Relaxed structures from a DFT study of Al on Dy's site in Dy2O3 (Ia-3)

They can include metastable forms and reference structures, such as a clean host or a free molecule. Learned potentials proposed many of the starting structures, and made any amorphous part.

A periodic cell (1 Al, 31 Dy and 48 O atoms, charge -2), relaxed in r2SCAN:
80
Lattice="0 0 -10.5989 0 10.5989 0 10.5989 0 0" pbc="T T T"
Dy 0.051 0.15 -10.564
Dy 5.256 5.284 -10.566
Dy 7.924 7.631 -10.566
Dy 2.694 8.313 -10.583
Dy 2.482 2.921 -10.485
Dy 5.26 10.54 -10.53
O 6.757 3.923 -9.551
O 1.495 6.732 -9.571
O 9.155 9.268 -9.55
O 3.713 1.2 -9.394
O 4.446 8.854 -9.397
O 9.386 1.565 -9.241
O 0.935 3.994 -9.231
O 6.38 6.738 -9.203
O 6.628 1.033 -9.103
O 3.864 4.192 -9.089
O 9.244 6.402 -9.091
O 1.517 9.603 -9.039
Al 2.143 0.645 -8.544
Dy 5.256 2.597 -8.257
Dy 0.043 7.997 -8.298
Dy 8.286 0.019 -7.966
Dy 2.28 5.322 -7.957
Dy 7.614 5.299 -7.951
Dy 0.068 2.602 -7.725
Dy 5.259 7.987 -7.578
O 1.521 0.915 -6.836
O 9.25 4.261 -6.813
O 3.919 6.291 -6.8
O 6.709 9.566 -6.808
O 6.385 3.818 -6.695
O 1.038 6.798 -6.675
O 9.563 9.104 -6.69
O 4.432 1.677 -6.498
O 9.163 1.367 -6.369
O 1.509 3.898 -6.375
O 6.798 6.668 -6.327
O 3.982 9.064 -6.112
Dy 2.7 2.283 -5.337
Dy 7.967 2.978 -5.331
Dy 0.001 5.286 -5.326
Dy 5.298 5.274 -5.312
Dy 2.684 7.586 -5.284
Dy 7.949 8.301 -5.307
Dy 0.049 10.571 -5.339
Dy 5.278 10.595 -5.343
O 9.115 6.681 -4.268
O 1.487 9.191 -4.254
O 6.844 1.373 -4.228
O 3.795 3.913 -4.24
O 1.023 1.495 -3.995
O 9.538 3.824 -3.95
O 4.268 6.736 -3.896
O 6.391 9.088 -3.899
O 3.929 1.035 -3.788
O 6.671 4.244 -3.812
O 1.36 6.312 -3.767
O 9.254 9.57 -3.821
Dy 5.289 2.625 -2.981
Dy 0.006 7.966 -2.98
Dy 8.262 5.324 -2.667
Dy 2.308 10.587 -2.686
Dy 2.991 5.255 -2.619
Dy 7.615 10.594 -2.64
Dy 10.588 2.668 -2.357
Dy 5.295 7.947 -2.309
O 9.229 1.101 -1.505
O 1.342 4.249 -1.466
O 6.647 6.336 -1.474
O 3.923 9.559 -1.527
O 6.312 1.458 -1.371
O 9.495 6.848 -1.388
O 4.244 3.76 -1.34
O 1.036 9.14 -1.349
O 1.506 1.406 -1.206
O 9.074 3.968 -1.072
O 3.781 6.653 -1.05
O 6.794 9.225 -1.03
Dy 7.88 2.34 -0.029
Dy 10.572 5.375 -0.031

A periodic cell (1 Al, 31 Dy and 48 O atoms, charge -1, atomic moments summing to 0.6 μB), relaxed in r2SCAN:
80
Lattice="0 0 -10.5989 0 10.5989 0 10.5989 0 0" pbc="T T T"
Dy 0.011 0.022 -10.57
Dy 7.931 2.306 -10.593
Dy 5.299 5.303 -10.589
Dy 2.679 8.28 -10.598
O 6.796 3.935 -9.553
O 1.499 6.673 -9.549
O 9.134 9.231 -9.536
O 4.333 8.986 -9.387
O 9.535 1.493 -9.204
O 1.039 3.789 -9.237
O 6.371 6.8 -9.217
O 6.625 1.052 -9.117
O 3.543 1.153 -9.134
O 3.924 4.196 -9.108
O 9.25 6.359 -9.103
O 1.502 9.623 -8.97
Dy 0.028 7.958 -8.286
Dy 5.263 2.609 -8.234
Dy 8.271 0.002 -7.954
Dy 2.312 5.275 -7.973
Dy 7.611 5.307 -7.951
Al 2.722 10.577 -7.951
Dy 5.255 8.008 -7.693
Dy 0.04 2.627 -7.62
O 1.524 0.945 -6.901
O 9.247 4.235 -6.81
O 3.914 6.392 -6.831
O 6.642 9.553 -6.816
O 6.371 3.836 -6.691
O 1.039 6.784 -6.677
O 9.551 9.101 -6.683
O 3.566 9.447 -6.68
O 4.416 1.7 -6.485
O 1.498 3.91 -6.361
O 9.144 1.36 -6.344
O 6.782 6.679 -6.345
Dy 5.252 0.04 -5.363
Dy 2.63 7.664 -5.354
Dy 2.686 2.302 -5.315
Dy 7.925 2.981 -5.3
Dy 5.29 5.298 -5.311
Dy 10.596 5.29 -5.303
Dy 7.928 8.294 -5.311
Dy 0.043 10.578 -5.31
O 6.771 1.353 -4.277
O 9.103 6.677 -4.258
O 3.779 3.933 -4.239
O 1.521 9.238 -4.24
O 1.028 1.503 -3.951
O 4.237 6.836 -3.977
O 6.333 9.104 -3.951
O 3.9 0.989 -3.855
O 9.536 3.805 -3.934
O 6.65 4.252 -3.807
O 1.378 6.373 -3.84
O 9.246 9.563 -3.825
Dy 0.011 7.968 -2.986
Dy 5.229 2.588 -2.938
Dy 7.599 0.001 -2.652
Dy 2.99 5.312 -2.652
Dy 8.275 5.297 -2.654
Dy 2.337 0.06 -2.586
Dy 10.582 2.641 -2.308
Dy 5.297 7.956 -2.316
O 9.235 1.017 -1.477
O 1.394 4.23 -1.499
O 6.678 6.35 -1.485
O 3.898 9.484 -1.542
O 6.419 1.506 -1.394
O 4.275 3.883 -1.371
O 9.556 6.797 -1.378
O 1.023 9.117 -1.327
O 3.8 6.668 -1.055
O 6.771 9.244 -1.053
O 1.402 1.39 -1.018
O 9.105 3.926 -1.049
Dy 5.163 0.05 -0.018
Dy 2.707 2.885 -0.028
Dy 0.014 5.284 -0.004
Dy 7.943 7.631 -0.003

A periodic cell (1 Al, 31 Dy and 48 O atoms, charge +1, atomic moments summing to 0.8 μB), relaxed in r2SCAN:
80
Lattice="0 0 -10.5989 0 10.5989 0 10.5989 0 0" pbc="T T T"
Dy 0.022 0.03 -10.584
Dy 2.614 2.964 -10.566
Dy 5.282 10.588 -10.587
O 6.787 3.935 -9.557
O 1.49 6.688 -9.556
O 9.152 9.241 -9.555
O 4.369 8.936 -9.38
O 3.586 1.127 -9.175
O 9.55 1.505 -9.224
O 1.036 3.818 -9.233
O 6.341 6.803 -9.223
O 6.649 1.044 -9.114
O 3.913 4.2 -9.098
O 9.229 6.37 -9.096
O 1.529 9.634 -8.995
Dy 5.291 2.633 -8.267
Dy 0.023 7.965 -8.289
Al 2.697 0.005 -7.956
Dy 8.294 0.005 -7.954
Dy 2.305 5.304 -7.955
Dy 7.612 5.306 -7.955
Dy 0.024 2.643 -7.62
Dy 5.294 7.972 -7.636
O 1.529 0.973 -6.914
O 9.229 4.24 -6.814
O 3.913 6.406 -6.811
O 6.649 9.564 -6.796
O 6.345 3.81 -6.689
O 1.036 6.79 -6.678
O 9.551 9.105 -6.686
O 3.588 9.484 -6.733
O 4.381 1.682 -6.521
O 9.152 1.369 -6.353
O 1.491 3.92 -6.356
O 6.79 6.673 -6.35
Dy 5.282 0.027 -5.327
Dy 2.651 2.328 -5.291
Dy 7.952 2.987 -5.309
Dy 5.291 5.318 -5.305
Dy 10.583 5.3 -5.309
Dy 2.613 7.642 -5.343
Dy 7.94 8.296 -5.308
Dy 0.023 10.58 -5.325
O 6.774 1.361 -4.286
O 9.098 6.679 -4.256
O 1.515 9.233 -4.264
O 3.792 3.943 -4.245
O 1.028 1.495 -3.958
O 4.233 6.839 -3.966
O 9.546 3.804 -3.933
O 6.328 9.116 -3.936
O 3.917 1.034 -3.802
O 6.661 4.256 -3.82
O 1.381 6.367 -3.842
O 9.238 9.571 -3.826
Dy 5.285 2.652 -2.998
Dy 10.589 7.954 -2.995
Dy 2.301 0.005 -2.656
Dy 7.6 0.006 -2.656
Dy 2.973 5.303 -2.655
Dy 8.275 5.303 -2.655
Dy 10.588 2.653 -2.317
Dy 5.284 7.957 -2.315
O 9.238 1.036 -1.482
O 1.381 4.24 -1.47
O 6.66 6.354 -1.492
O 3.915 9.573 -1.506
O 6.329 1.496 -1.376
O 9.545 6.804 -1.379
O 1.025 9.114 -1.354
O 4.232 3.768 -1.346
O 9.1 3.929 -1.054
O 3.793 6.666 -1.065
O 1.513 1.376 -1.048
O 6.772 9.25 -1.024
Dy 7.938 2.314 -0.003
Dy 5.289 5.288 -0.006
Dy 10.583 5.309 -0.003
Dy 7.953 7.624 -0.003
Dy 2.645 8.278 -0.025

A periodic cell (1 Al, 31 Dy and 48 O atoms, charge +3, atomic moments summing to 0.9 μB), relaxed in r2SCAN:
80
Lattice="0 0 -10.5989 0 10.5989 0 10.5989 0 0" pbc="T T T"
Dy 2.589 2.996 -10.584
O 6.768 3.936 -9.535
O 1.427 6.757 -9.536
O 9.28 9.227 -9.546
O 9.528 1.51 -9.264
O 3.983 8.987 -9.256
O 3.585 1.169 -9.212
O 1.024 3.848 -9.236
O 6.261 6.88 -9.236
O 6.615 1.03 -9.118
O 3.913 4.175 -9.09
O 9.163 6.339 -9.083
O 2.71 9.599 -8.931
Dy 5.316 2.663 -8.235
Dy 10.489 7.805 -8.237
Dy 8.305 10.594 -7.957
Dy 2.305 5.298 -7.942
Dy 7.574 5.291 -7.928
Dy 0.021 2.635 -7.638
Al 3.113 0.281 -7.544
Dy 5.299 7.938 -7.546
O 1.517 0.864 -6.969
O 9.215 4.24 -6.825
O 3.909 6.377 -6.794
O 6.669 9.561 -6.797
O 4.194 1.464 -6.677
O 6.321 3.773 -6.663
O 1.037 6.766 -6.664
O 9.544 9.087 -6.685
O 3.717 9.423 -6.513
O 9.157 1.36 -6.376
O 1.486 3.889 -6.37
O 6.756 6.683 -6.35
Dy 5.317 0.002 -5.282
Dy 2.641 2.335 -5.272
Dy 7.97 2.975 -5.302
Dy 5.282 5.307 -5.285
Dy 10.591 5.281 -5.299
Dy 2.625 7.65 -5.322
Dy 7.948 8.293 -5.3
Dy 0.022 10.564 -5.328
O 6.79 1.37 -4.262
O 3.797 3.916 -4.263
O 9.098 6.675 -4.266
O 1.497 9.231 -4.239
O 1.038 1.504 -3.97
O 4.238 6.818 -3.957
O 9.543 3.811 -3.935
O 6.339 9.107 -3.923
O 3.929 1.051 -3.806
O 6.662 4.26 -3.819
O 1.373 6.357 -3.825
O 9.225 9.568 -3.827
Dy 5.294 2.664 -2.995
Dy 10.571 7.941 -3.01
Dy 2.312 0.015 -2.676
Dy 7.596 0 -2.683
Dy 2.965 5.272 -2.69
Dy 8.266 5.309 -2.661
Dy 10.585 2.689 -2.352
Dy 5.301 7.93 -2.334
O 9.204 1.066 -1.519
O 1.36 4.254 -1.479
O 6.667 6.361 -1.472
O 3.913 9.53 -1.491
O 6.292 1.474 -1.357
O 9.534 6.81 -1.369
O 4.224 3.766 -1.35
O 0.992 9.131 -1.346
O 9.084 3.928 -1.057
O 3.795 6.622 -1.104
O 1.502 1.378 -1.05
O 6.763 9.264 -0.994
Dy 2.574 8.137 -0.229
Dy 5.297 0.032 -0.058
Dy 10.502 0.106 -0.131
Dy 7.907 2.345 -0.001
Dy 5.287 5.279 -0.004
Dy 10.549 5.289 -0.019
Dy 7.934 7.629 -0.004

A periodic cell (1 Al, 31 Dy and 48 O atoms, charge +2), relaxed in r2SCAN:
80
Lattice="0 0 -10.5989 0 10.5989 0 10.5989 0 0" pbc="T T T"
Dy 7.992 2.275 -10.559
Dy 2.694 3.005 -10.593
Dy 0.031 5.287 -10.577
Dy 5.363 5.265 -10.597
Dy 7.957 7.625 -10.597
Dy 2.801 8.231 -10.49
Al 10.389 10.418 -10.101
O 6.883 3.878 -9.553
O 3.848 1.374 -9.543
O 1.524 6.689 -9.521
O 9.143 9.252 -9.51
O 1.252 9.634 -9.419
O 9.721 1.293 -9.34
O 1.06 3.806 -9.217
O 6.364 6.796 -9.219
O 4.256 9.087 -9.201
O 6.713 1.023 -9.113
O 3.996 4.275 -9.066
O 9.243 6.368 -9.084
Dy 5.333 2.649 -8.279
Dy 0.007 7.893 -8.27
Dy 2.985 0.039 -7.966
Dy 2.342 5.286 -7.926
Dy 7.632 5.286 -7.932
Dy 8.258 10.565 -7.876
Dy 0.038 2.627 -7.632
Dy 5.292 7.904 -7.575
O 1.37 1.001 -6.829
O 9.256 4.229 -6.809
O 6.656 9.522 -6.787
O 4.247 1.464 -6.706
O 6.367 3.786 -6.656
O 3.92 6.342 -6.744
O 1.061 6.795 -6.65
O 9.56 9.078 -6.676
O 9.116 1.359 -6.381
O 1.499 3.896 -6.363
O 3.752 9.236 -6.353
O 6.794 6.644 -6.344
Dy 2.674 2.318 -5.327
Dy 7.979 2.977 -5.294
Dy 0.028 5.266 -5.295
Dy 5.312 5.283 -5.284
Dy 7.926 8.262 -5.322
Dy 0.004 10.593 -5.29
Dy 5.282 10.584 -5.312
Dy 2.642 7.616 -5.245
O 6.802 1.342 -4.269
O 3.822 3.907 -4.244
O 9.117 6.67 -4.23
O 1.452 9.213 -4.085
O 1.067 1.518 -3.992
O 9.59 3.795 -3.919
O 4.257 6.783 -3.905
O 6.317 9.081 -3.928
O 9.168 9.534 -3.89
O 3.953 1.047 -3.804
O 6.71 4.243 -3.788
O 1.354 6.349 -3.777
Dy 10.471 7.929 -3.054
Dy 5.338 2.66 -2.984
Dy 2.362 0.13 -2.675
Dy 7.575 10.519 -2.71
Dy 8.322 5.245 -2.63
Dy 3.015 5.296 -2.642
Dy 0.151 2.681 -2.306
Dy 5.296 7.916 -2.296
O 9.42 0.846 -1.613
O 1.403 4.326 -1.465
O 6.727 6.35 -1.488
O 6.47 1.484 -1.373
O 4.311 3.805 -1.367
O 3.796 9.496 -1.45
O 9.623 6.833 -1.341
O 10.277 10.219 -1.312
O 1.705 1.52 -1.194
O 9.166 3.833 -1.045
O 3.851 6.651 -1.002
O 6.755 9.219 -1.041
Dy 5.311 0.03 -0.005

A periodic cell (1 Al, 31 Dy and 48 O atoms, charge -2), relaxed in r2SCAN:
80
Lattice="0 0 -10.5989 0 10.5989 0 10.5989 0 0" pbc="T T T"
Dy 2.64 2.921 -10.574
Dy 5.28 5.284 -10.591
Al 0.034 10.563 -10.58
Dy 10.511 5.166 -10.487
Dy 8.137 2.289 -10.442
O 9.275 9.272 -9.744
O 6.678 3.867 -9.648
O 3.851 1.338 -9.544
O 1.502 6.676 -9.53
O 9.872 1.202 -9.319
O 1.316 9.697 -9.258
O 1.163 3.791 -9.198
O 6.37 6.769 -9.245
O 4.224 9.061 -9.228
O 6.745 0.977 -9.1
O 3.936 4.23 -9.078
O 9.235 6.459 -9.071
Dy 0.051 7.995 -8.352
Dy 5.338 2.618 -8.31
Dy 7.722 5.136 -8.063
Dy 2.968 10.586 -7.971
Dy 8.402 10.552 -8.013
Dy 2.329 5.296 -7.931
Dy 10.52 2.691 -7.709
Dy 5.341 7.907 -7.615
O 1.387 1.006 -6.774
O 3.95 6.335 -6.777
O 6.713 9.53 -6.813
O 4.258 1.467 -6.67
O 6.364 3.764 -6.688
O 1.069 6.809 -6.65
O 9.588 9.084 -6.698
O 9.235 4.306 -6.641
O 9.122 1.347 -6.373
O 1.506 3.921 -6.334
O 6.819 6.641 -6.333
O 3.818 9.207 -6.34
Dy 2.646 2.281 -5.302
Dy 7.982 2.965 -5.301
Dy 0.028 5.28 -5.256
Dy 5.338 5.275 -5.315
Dy 2.66 7.603 -5.271
Dy 7.967 8.26 -5.311
Dy 0.024 10.585 -5.312
Dy 5.325 10.578 -5.297
O 3.812 3.898 -4.251
O 6.825 1.335 -4.228
O 9.124 6.667 -4.213
O 1.509 9.208 -4.175
O 1.053 1.464 -3.886
O 9.584 3.748 -3.894
O 4.264 6.755 -3.921
O 6.364 9.075 -3.918
O 3.926 1.011 -3.781
O 6.683 4.215 -3.809
O 9.24 9.537 -3.812
O 1.384 6.359 -3.742
Dy 5.322 2.609 -2.965
Dy 10.581 7.951 -2.915
Dy 2.253 0.005 -2.572
Dy 2.97 5.25 -2.625
Dy 8.299 5.256 -2.646
Dy 7.664 10.581 -2.581
Dy 5.29 7.921 -2.306
Dy 10.579 2.546 -2.236
O 1.362 4.137 -1.477
O 6.665 6.328 -1.509
O 3.895 9.537 -1.487
O 6.378 1.464 -1.358
O 4.24 3.77 -1.368
O 9.35 0.819 -1.319
O 9.539 6.719 -1.345
O 0.866 9.229 -1.262
O 9.09 3.835 -1.118
O 3.763 6.669 -1.059
O 6.778 9.196 -1.048
O 1.373 1.235 -0.849
Dy 7.993 7.62 -0.006
Dy 2.59 8.318 -0.015
Dy 5.334 10.589 0

A periodic cell (1 Al, 63 Dy and 96 O atoms), relaxed in r2SCAN:
160
Lattice="-10.5989 -10.5989 0 -10.5989 0 -10.5989 0 -10.5989 -10.5989" pbc="T T T"
Al -21.193 -21.193 -21.193
O -11.941 -11.879 -20.34
O -14.837 -14.38 -19.835
O -17.279 -16.949 -19.703
Dy -13.581 -15.879 -18.552
Dy -12.833 -10.63 -18.616
Dy -15.897 -13.243 -18.209
Dy -10.577 -7.981 -18.246
O -17.273 -14.845 -17.386
O -14.508 -11.641 -17.418
O -9.223 -9.552 -17.376
O -16.949 -19.703 -17.279
O -14.845 -17.387 -17.272
O -11.634 -12.097 -17.316
O -12.097 -9.234 -17.004
O -19.703 -17.279 -16.949
O -14.405 -14.523 -16.947
Dy -13.243 -18.209 -15.896
Dy -15.899 -15.899 -15.899
Dy -18.552 -13.581 -15.879
Dy -13.248 -12.902 -15.918
Dy -10.602 -10.596 -15.905
Dy -7.944 -8.289 -15.895
O -12.103 -14.531 -14.855
O -9.11 -11.968 -14.854
O -14.398 -9.23 -14.854
O -14.38 -19.835 -14.836
O -17.387 -17.272 -14.845
O -11.641 -17.418 -14.508
O -16.947 -14.405 -14.523
O -14.855 -12.103 -14.531
O -9.557 -9.106 -14.525
O -11.645 -6.803 -14.533
O -14.523 -16.947 -14.405
O -9.23 -14.855 -14.398
O -19.835 -14.837 -14.38
O -11.977 -11.644 -14.418
O -6.665 -9.552 -14.395
Dy -15.878 -18.552 -13.58
Dy -10.605 -13.249 -13.597
Dy -12.908 -5.302 -13.254
Dy -18.209 -15.897 -13.243
Dy -12.902 -15.917 -13.248
Dy -13.597 -10.605 -13.249
Dy -8.294 -10.598 -13.248
Dy -2.951 -10.621 -13.215
Dy -5.302 -13.254 -12.908
Dy -15.917 -13.248 -12.901
Dy -10.599 -7.949 -12.904
Dy -10.63 -18.616 -12.833
O -9.234 -17.005 -12.097
O -14.531 -14.855 -12.103
O -17.316 -11.634 -12.098
O -6.673 -11.64 -12.092
O -11.973 -9.559 -12.096
O -9.229 -6.343 -12.087
O -11.644 -14.418 -11.977
O -9.559 -12.097 -11.972
O -14.854 -9.11 -11.968
O -4.194 -9.1 -11.962
O -6.341 -6.798 -11.966
O -11.645 -3.822 -11.974
O -11.879 -20.34 -11.94
O -20.34 -11.941 -11.879
O -12.098 -17.316 -11.634
O -17.418 -14.508 -11.641
O -6.803 -14.533 -11.645
O -14.418 -11.978 -11.643
O -3.822 -11.974 -11.645
O -9.1 -9.224 -11.638
O -12.092 -6.673 -11.64
Dy -7.981 -18.246 -10.577
Dy -10.596 -15.905 -10.602
Dy -13.249 -13.597 -10.604
Dy -7.949 -12.904 -10.599
Dy -18.616 -12.833 -10.63
Dy -15.905 -10.602 -10.596
Dy -10.598 -10.598 -10.597
Dy -5.293 -10.595 -10.601
Dy -2.581 -8.365 -10.568
Dy -13.248 -8.294 -10.598
Dy -7.947 -7.599 -10.593
Dy -10.601 -5.293 -10.595
Dy -5.298 -5.299 -10.598
Dy -13.216 -2.951 -10.62
O -9.106 -14.525 -9.557
O -12.097 -11.973 -9.559
O -17.376 -9.223 -9.552
O -6.779 -9.22 -9.553
O -14.395 -6.665 -9.552
O -3.779 -6.689 -9.556
O -9.1 -3.881 -9.563
O -0.852 -9.259 -9.32
O -9.321 -0.853 -9.259
O -9.552 -17.376 -9.223
O -14.855 -14.398 -9.23
O -17.005 -12.097 -9.234
O -6.343 -12.087 -9.229
O -11.638 -9.1 -9.224
O -9.553 -6.779 -9.22
O -11.968 -14.854 -9.11
O -9.224 -11.638 -9.1
O -14.525 -9.557 -9.105
O -3.881 -9.563 -9.1
O -6.666 -6.341 -9.094
O -11.962 -4.194 -9.1
Dy -10.568 -2.581 -8.365
Dy -10.598 -13.248 -8.293
Dy -15.895 -7.944 -8.289
Dy -5.279 -7.949 -8.295
Dy -18.246 -10.577 -7.981
Dy -2.988 -5.301 -7.953
Dy -8.289 -15.895 -7.944
Dy -12.904 -10.599 -7.949
Dy -7.599 -10.592 -7.947
Dy -8.295 -5.279 -7.949
Dy -10.592 -7.947 -7.599
Dy -5.319 -2.645 -7.617
O -14.533 -11.645 -6.802
O -9.22 -9.553 -6.779
O -1.361 -6.36 -6.817
O -11.967 -6.341 -6.798
O -6.675 -4.25 -6.792
O -9.552 -14.395 -6.664
O -11.64 -12.092 -6.673
O -6.341 -9.094 -6.665
O -4.25 -6.792 -6.674
O -9.556 -3.779 -6.689
O -3.811 -3.925 -6.352
O -6.817 -1.362 -6.36
O -6.798 -11.967 -6.342
O -12.087 -9.229 -6.343
O -9.094 -6.666 -6.341
Dy -13.254 -12.908 -5.302
Dy -10.595 -10.601 -5.293
Dy -5.299 -10.598 -5.298
Dy -7.949 -8.295 -5.279
Dy -2.645 -7.617 -5.319
Dy -10.598 -5.298 -5.299
Dy -5.298 -5.298 -5.298
Dy 0.001 -5.299 -5.298
Dy -7.953 -2.988 -5.3
Dy -5.299 0.001 -5.299
O -6.792 -6.674 -4.25
O -9.1 -11.962 -4.194
O -1.495 -3.919 -4.248
O -9.563 -9.1 -3.881
O -6.352 -3.811 -3.924
O -4.248 -1.495 -3.919
O -11.974 -11.645 -3.822
O -6.689 -9.556 -3.779
O -3.925 -6.352 -3.811
Dy -10.62 -13.216 -2.951
Dy -5.3 -7.954 -2.988
Dy -8.365 -10.568 -2.581
Dy -7.617 -5.319 -2.645
O -3.919 -4.249 -1.494
O -6.36 -6.817 -1.361
O -9.259 -9.321 -0.853
Dy -5.299 -5.299 0.001

A periodic cell (64 Dy and 96 O atoms), relaxed in r2SCAN:
160
Lattice="-10.5989 -10.5989 0 -10.5989 0 -10.5989 0 -10.5989 -10.5989" pbc="T T T"
O -12.095 -11.971 -20.153
O -14.854 -14.402 -19.826
O -17.271 -16.943 -19.702
Dy -13.591 -15.898 -18.548
Dy -12.906 -10.599 -18.548
Dy -15.898 -13.249 -18.205
Dy -10.599 -7.949 -18.205
O -17.27 -14.854 -17.395
O -14.526 -11.644 -17.395
O -9.227 -9.554 -17.395
O -16.943 -19.701 -17.271
O -14.854 -17.395 -17.271
O -11.644 -12.095 -17.271
O -19.701 -17.271 -16.943
O -14.402 -14.526 -16.943
O -12.095 -9.227 -16.943
Dy -13.249 -18.205 -15.898
Dy -15.898 -15.898 -15.898
Dy -18.548 -13.591 -15.898
Dy -13.249 -12.906 -15.898
Dy -10.599 -10.599 -15.898
Dy -7.949 -8.292 -15.898
O -14.402 -19.825 -14.854
O -17.395 -17.27 -14.854
O -12.095 -14.526 -14.854
O -9.103 -11.971 -14.854
O -14.402 -9.227 -14.854
O -11.644 -17.395 -14.526
O -16.943 -14.402 -14.526
O -14.854 -12.095 -14.526
O -9.554 -9.103 -14.526
O -11.644 -6.796 -14.526
O -14.526 -16.943 -14.402
O -19.825 -14.854 -14.402
O -9.227 -14.854 -14.402
O -11.971 -11.644 -14.402
O -6.672 -9.554 -14.402
Dy -15.898 -18.548 -13.591
Dy -10.599 -13.249 -13.591
Dy -18.205 -15.898 -13.249
Dy -12.906 -15.898 -13.249
Dy -13.591 -10.599 -13.249
Dy -8.292 -10.599 -13.249
Dy -2.992 -10.599 -13.249
Dy -12.906 -5.299 -13.249
Dy -10.599 -18.548 -12.906
Dy -15.898 -13.249 -12.906
Dy -5.299 -13.249 -12.906
Dy -10.599 -7.949 -12.906
O -11.971 -20.153 -12.095
O -9.227 -16.943 -12.095
O -14.526 -14.854 -12.095
O -17.271 -11.644 -12.095
O -6.672 -11.644 -12.095
O -11.971 -9.554 -12.095
O -9.227 -6.344 -12.095
O -11.644 -14.402 -11.971
O -20.153 -12.095 -11.971
O -9.554 -12.095 -11.971
O -14.854 -9.103 -11.971
O -4.255 -9.103 -11.971
O -6.344 -6.796 -11.971
O -11.644 -3.803 -11.971
O -12.095 -17.271 -11.644
O -17.395 -14.526 -11.644
O -6.796 -14.526 -11.643
O -14.402 -11.971 -11.644
O -3.803 -11.971 -11.643
O -9.103 -9.227 -11.644
O -12.095 -6.672 -11.643
Dy -7.949 -18.205 -10.599
Dy -10.599 -15.898 -10.599
Dy -13.249 -13.591 -10.599
Dy -18.548 -12.906 -10.599
Dy -7.949 -12.906 -10.599
Dy -15.898 -10.599 -10.599
Dy -10.599 -10.599 -10.599
Dy -5.299 -10.599 -10.599
Dy -13.249 -8.292 -10.599
Dy -2.65 -8.292 -10.599
Dy -7.949 -7.606 -10.599
Dy -10.599 -5.299 -10.599
Dy -5.299 -5.299 -10.599
Dy -13.249 -2.992 -10.599
O -9.103 -14.526 -9.554
O -12.095 -11.971 -9.554
O -17.395 -9.227 -9.554
O -6.796 -9.227 -9.554
O -14.402 -6.672 -9.554
O -3.803 -6.672 -9.554
O -9.103 -3.927 -9.554
O -9.554 -17.395 -9.227
O -14.854 -14.402 -9.227
O -16.943 -12.095 -9.227
O -6.344 -12.095 -9.227
O -11.644 -9.103 -9.227
O -1.045 -9.103 -9.227
O -9.554 -6.796 -9.227
O -11.971 -14.854 -9.103
O -9.227 -11.644 -9.103
O -14.526 -9.554 -9.103
O -3.927 -9.554 -9.103
O -6.672 -6.344 -9.103
O -11.971 -4.255 -9.103
O -9.227 -1.045 -9.103
Dy -10.599 -13.249 -8.292
Dy -15.898 -7.949 -8.292
Dy -5.299 -7.949 -8.292
Dy -10.599 -2.65 -8.292
Dy -8.292 -15.898 -7.949
Dy -18.205 -10.599 -7.949
Dy -12.906 -10.599 -7.949
Dy -7.606 -10.599 -7.949
Dy -8.292 -5.299 -7.949
Dy -2.992 -5.299 -7.949
Dy -10.599 -7.949 -7.606
Dy -5.299 -2.65 -7.606
O -14.526 -11.644 -6.796
O -9.227 -9.554 -6.796
O -11.971 -6.344 -6.796
O -1.372 -6.344 -6.796
O -6.672 -4.255 -6.796
O -9.554 -14.402 -6.672
O -11.644 -12.095 -6.672
O -6.344 -9.103 -6.672
O -4.255 -6.796 -6.672
O -9.554 -3.803 -6.672
O -6.796 -11.971 -6.344
O -12.095 -9.227 -6.344
O -9.103 -6.672 -6.344
O -3.803 -3.927 -6.344
O -6.796 -1.372 -6.344
Dy -13.249 -12.906 -5.299
Dy -10.599 -10.599 -5.299
Dy -5.299 -10.599 -5.299
Dy -7.949 -8.292 -5.299
Dy -2.65 -7.606 -5.299
Dy -10.599 -5.299 -5.299
Dy -5.299 -5.299 -5.299
Dy 0 -5.299 -5.299
Dy -7.949 -2.992 -5.299
Dy -5.299 0 -5.299
O -9.103 -11.971 -4.255
O -6.796 -6.672 -4.255
O -1.496 -3.927 -4.255
O -9.554 -9.103 -3.927
O -6.344 -3.803 -3.927
O -4.255 -1.496 -3.927
O -11.971 -11.644 -3.803
O -6.672 -9.554 -3.803
O -3.927 -6.344 -3.803
Dy -10.599 -13.249 -2.992
Dy -5.299 -7.949 -2.992
Dy -8.292 -10.599 -2.65
Dy -7.606 -5.299 -2.65
O -3.927 -4.255 -1.496
O -6.344 -6.796 -1.372
O -9.103 -9.227 -1.045
Dy -5.299 -5.299 0
Dy 0 0 0
